Crystal record: In2Al3Sb5 (I-4m2)

The starting structure is that of AlSb (F-43m), with 2/5 of the Al replaced by In in one ordered arrangement.

How was it computed?
We optimised the atoms and lattice with plane-wave HSE06 in our DFT code, keeping the symmetry. We then ran r2SCAN+SOC (our DFT code) on the result. For comparison we relaxed it with r2SCAN (our DFT code).

Computing times, on virtual CPUs of a shared AMD EPYC server
Method | k-points | One run
HSE06 (our DFT code) | 6×6×6 | 62 s on 8 CPUs
HSE06 (VASP) | 4×4×4 | not given
r2SCAN (our DFT code) | 6×6×6 | 84 s on 1 CPU
r2SCAN+SOC (our DFT code) | 6×6×6 | 2.4 min on 2 CPUs
MGGAC (VASP) | 6×6×6 | not given
HISS (our DFT code) | 4×4×4 | 61 s on 4 CPUs
One run is the wall time to compute the 10-atom cell from scratch, at fixed geometry with those k-points, plus any analysis of its bands, orbitals and charges, which differs between methods. Semilocal runs correct the energies, forces and stresses of HSE06 (VASP) and HISS (our DFT code) for a coarse k-mesh, and a single run's time leaves them out.

Where are the atoms?
The crystal is tetragonal, I-4m2 (No. 119), with a = 4.466 Å, c = 31.572 Å. Its sites are Al 4e (0, 0, 0.2022), 2a (0, 0, 0); In 4e (0, 0, 0.3989); Sb 2c (0, 1/2, 1/4), 4f (1/2, 0, 0.1551), 4f (0, 1/2, 0.0472). Al has 4 Sb at 2.68 to 2.69 Å; In has 4 Sb at 2.81 Å.

What does the calculation predict?
Property | Method and value
Band gap (eV) | HSE06 gives 1.37, r2SCAN gives 1.12, r2SCAN+SOC gives 0.94
Formation energy (eV/atom) | HSE06 gives −0.253, r2SCAN gives −0.249
Volume per atom (Å³) | HSE06 gives 31.49, r2SCAN gives 31.61
Harmonic-mean electron mass (m_e) | r2SCAN gives 0.074

In HSE06 the gap is direct; the valence edge is mainly Sb p; the conduction edge is mainly Sb s, In s and Al s. PBEsol in our DFT code disagrees on the formation energy, giving −0.093 eV/atom. LDA in the program VASP disagrees on the band gap, giving 0.53 eV.

What is known of its stability?
At 0 K, PBEsol in our DFT code finds no imaginary vibration at the zone centre.